Crystal record: BaSrNbO4 (I4mm)

This crystal was built from BaSrIrO4 (I4mm; itself made from Sr2IrO4 by substitution) by replacing Ir by Nb.

The geometry is from PBE (VASP, 520 eV cutoff) under symmetry constraints. Values from the machine-learned potential MACE-MPA-0 follow a separate relaxation.

Computing times, on virtual CPUs of a shared server
Method | k-points | One run
PBE (VASP) | 9×9×9 | 1.8 min on 2 CPUs
MACE-MPA-0 | n/a | under 1 s on 1 CPU
One run is the wall time to compute the 7-atom cell from scratch, at fixed geometry with those k-points, plus any analysis of its bands, orbitals and charges, which differs between methods.

The density of states is a broadened average over interpolated bands, and can be 20% or more from the value at the Fermi level itself.

The crystal is tetragonal (I4mm). Its primitive cell in JSON:
{"lattice_angstrom": [[4.095, 0.0, 0.0], [0.0, 0.0, -4.095], [2.0475, 6.567, 2.0475]], "species": ["O", "O", "O", "O", "Sr", "Ba", "Nb"], "fractional": [[0.0039, 0.4961, 0.9922], [0.5039, 0.9961, 0.9922], [0.8405, 0.1595, 0.3191], [0.156, 0.844, 0.688], [0.6425, 0.3575, 0.715], [0.3521, 0.6479, 0.2958], [0.0011, 0.9989, 0.9977]]}

Property | PBE | MACE-MPA-0
Formation energy (eV/atom) | −2.766 | −2.850
Volume per atom (Å³) | 15.73 | 15.90
Bulk modulus (GPa) | n/a | 99
Density of states at E_F (states/eV per atom) | 0.40 | n/a

It has no band gap in PBE, and the states at the Fermi level are mainly Nb d.

At 0 K, MACE-MPA-0 finds it unstable, with imaginary vibration in a supercell of 28 atoms (down to 81i cm⁻¹).